Ru4NiPdAl4 (Amm2)

This crystal was derived from Ru2NiAl2 (I4mm; itself made from Ru2Al3 by substitution) by replacing 50% of the Ni by Pd in an ordered pattern.

The DFT code relaxed the cell in r2SCAN, with the DFT code's soft PAW datasets, plane waves to 500 eV, Gaussian smearing of 0.1 eV. A copy was also relaxed with the hybrid HSE06, PBEsol and the machine-learned potential PET-OMat-S.

Computing times, on virtual CPUs of a shared AMD EPYC server
Method | k-points | One run
r2SCAN | 8×8×8 | 2.2 min on 1 CPU
PBEsol | 8×8×8 | 95 s on 1 CPU
r2SCAN+rVV10 | 8×8×8 | 83 s on 1 CPU
HISS | 8×8×8 | 83 s on 12 CPUs
HSE06 | 8×8×8 | 79 s on 12 CPUs
PET-OMat-S | n/a | under 1 s on 1 CPU
One run is the wall time to compute the 10-atom cell from scratch, at fixed geometry with those k-points, plus any analysis of its bands, orbitals and charges, which differs between methods.

The properties listed below are for a state with no moment on Ni. HSE06 tends to make a metal's bands too wide and its moments too large, so a GGA is often nearer to measurement. The density of states is a broadened average over interpolated bands, and can be 20% or more from the value at the Fermi level itself.

The crystal is orthorhombic, Amm2 (No. 38), with a = 4.185 Å, b = 4.186 Å, c = 15.149 Å. Its sites are Al 2a (0, 0, 0.9963), 2b (1/2, 0, 0.4965), 2b (1/2, 0, 0.3033), 2a (0, 0, 0.8033); Pd 2a (0, 0, 0.2092); Ni 2b (1/2, 0, 0.7037); Ru 2b (1/2, 0, 0.0949), 2a (0, 0, 0.5949), 2a (0, 0, 0.3999), 2b (1/2, 0, 0.8981).

At 0 K, PBEsol finds it unstable, with imaginary vibration at the zone centre (down to 45i cm⁻¹).

Property | Method and value
Formation energy (eV/atom) | r2SCAN gives −0.461, HSE06 gives −0.531, PBEsol gives −0.412, PET-OMat-S gives −0.429
Volume per atom (Å³) | r2SCAN gives 13.27, HSE06 gives 13.16, PBEsol gives 13.16, PET-OMat-S gives 13.58
Density of states within 0.4 eV of E_F (states/eV per atom) | r2SCAN gives 0.97, HSE06 gives 0.68, PBEsol gives 1.04

It has no band gap in r2SCAN, and the states at the Fermi level are mainly Ru d. It has none in HISS or HSE06 either.